Relaxed structures: Ge3S4Te2

Biaxial strain was applied to Ge3S4Te2 in the (0001) plane. Positive strain is tensile. Indices refer to the conventional cell of the ordered crystal (P3m1). The atoms and the rest of the lattice relaxed, so that the only stress is the imposed one.

Ge3S4Te2 (P3m1), -0.5% biaxial strain in the (0001) plane, relaxed in r2SCAN+D3(BJ) (VASP):
{"group": "P3m1", "cell": {"a": 3.438, "c": 19.383}, "sites": [["Ge", "1b", "1/3", "2/3", 0.0286], ["Ge", "1b", "1/3", "2/3", 0.3251], ["Ge", "1b", "1/3", "2/3", 0.6768], ["S", "1a", 0, 0, 0.2543], ["S", "1c", "2/3", "1/3", 0.0969], ["S", "1c", "2/3", "1/3", 0.3964], ["S", "1c", "2/3", "1/3", 0.7458], ["Te", "1a", 0, 0, 0.5626], ["Te", "1a", 0, 0, 0.9135]]}

Ge3S4Te2 (P3m1), -0.5% biaxial strain in the (0001) plane, relaxed in rev-vdW-DF2 (VASP):
{"group": "P3m1", "cell": {"a": 3.452, "c": 19.26}, "sites": [["Ge", "1b", "1/3", "2/3", 0.0307], ["Ge", "1b", "1/3", "2/3", 0.3253], ["Ge", "1b", "1/3", "2/3", 0.6786], ["S", "1a", 0, 0, 0.2527], ["S", "1c", "2/3", "1/3", 0.1008], ["S", "1c", "2/3", "1/3", 0.3987], ["S", "1c", "2/3", "1/3", 0.7497], ["Te", "1a", 0, 0, 0.5555], ["Te", "1a", 0, 0, 0.908]]}

Ge3S4Te2 (P3m1), +0.5% biaxial strain in the (0001) plane, relaxed in r2SCAN+D3(BJ) (VASP) (doubtful):
{"group": "P3m1", "cell": {"a": 3.472, "c": 19.267}, "sites": [["Ge", "1b", "1/3", "2/3", 0.0286], ["Ge", "1b", "1/3", "2/3", 0.3246], ["Ge", "1b", "1/3", "2/3", 0.6767], ["S", "1a", 0, 0, 0.2539], ["S", "1c", "2/3", "1/3", 0.0969], ["S", "1c", "2/3", "1/3", 0.396], ["S", "1c", "2/3", "1/3", 0.7458], ["Te", "1a", 0, 0, 0.5634], ["Te", "1a", 0, 0, 0.9142]]}

Ge3S4Te2 (P3m1), +0.5% biaxial strain in the (0001) plane, relaxed in rev-vdW-DF2 (VASP):
{"group": "P3m1", "cell": {"a": 3.487, "c": 19.153}, "sites": [["Ge", "1b", "1/3", "2/3", 0.031], ["Ge", "1b", "1/3", "2/3", 0.3248], ["Ge", "1b", "1/3", "2/3", 0.6783], ["S", "1a", 0, 0, 0.2523], ["S", "1c", "2/3", "1/3", 0.101], ["S", "1c", "2/3", "1/3", 0.3983], ["S", "1c", "2/3", "1/3", 0.7493], ["Te", "1a", 0, 0, 0.5562], ["Te", "1a", 0, 0, 0.9087]]}

Ge3S4Te2 (P3m1), +1% biaxial strain in the (0001) plane, relaxed in r2SCAN+D3(BJ) (VASP) (doubtful):
{"group": "P3m1", "cell": {"a": 3.489, "c": 19.176}, "sites": [["Ge", "1b", "1/3", "2/3", 0.028], ["Ge", "1b", "1/3", "2/3", 0.3245], ["Ge", "1b", "1/3", "2/3", 0.6769], ["S", "1a", 0, 0, 0.2537], ["S", "1c", "2/3", "1/3", 0.0964], ["S", "1c", "2/3", "1/3", 0.396], ["S", "1c", "2/3", "1/3", 0.7461], ["Te", "1a", 0, 0, 0.5644], ["Te", "1a", 0, 0, 0.9141]]}

Ge3S4Te2 (P3m1), +1% biaxial strain in the (0001) plane, relaxed in rev-vdW-DF2 (VASP):
{"group": "P3m1", "cell": {"a": 3.505, "c": 19.091}, "sites": [["Ge", "1b", "1/3", "2/3", 0.0312], ["Ge", "1b", "1/3", "2/3", 0.3247], ["Ge", "1b", "1/3", "2/3", 0.6781], ["S", "1a", 0, 0, 0.2521], ["S", "1c", "2/3", "1/3", 0.1011], ["S", "1c", "2/3", "1/3", 0.3982], ["S", "1c", "2/3", "1/3", 0.7491], ["Te", "1a", 0, 0, 0.5565], ["Te", "1a", 0, 0, 0.909]]}

Ge3S4Te2 (P3m1), +1% biaxial strain in the (0001) plane, other dimensions held, relaxed in r2SCAN+D3(BJ) (VASP):
{"group": "P3m1", "cell": {"a": 3.489, "c": 19.324}, "sites": [["Ge", "1b", "1/3", "2/3", 0.0282], ["Ge", "1b", "1/3", "2/3", 0.3246], ["Ge", "1b", "1/3", "2/3", 0.6768], ["S", "1a", 0, 0, 0.2543], ["S", "1c", "2/3", "1/3", 0.0961], ["S", "1c", "2/3", "1/3", 0.3956], ["S", "1c", "2/3", "1/3", 0.7455], ["Te", "1a", 0, 0, 0.5643], ["Te", "1a", 0, 0, 0.9145]]}

Ge3S4Te2 (P3m1), +1% biaxial strain in the (0001) plane, other dimensions held, relaxed in rev-vdW-DF2 (VASP):
{"group": "P3m1", "cell": {"a": 3.505, "c": 19.208}, "sites": [["Ge", "1b", "1/3", "2/3", 0.031], ["Ge", "1b", "1/3", "2/3", 0.3249], ["Ge", "1b", "1/3", "2/3", 0.6781], ["S", "1a", 0, 0, 0.2527], ["S", "1c", "2/3", "1/3", 0.1005], ["S", "1c", "2/3", "1/3", 0.3979], ["S", "1c", "2/3", "1/3", 0.7487], ["Te", "1a", 0, 0, 0.5569], ["Te", "1a", 0, 0, 0.9094]]}
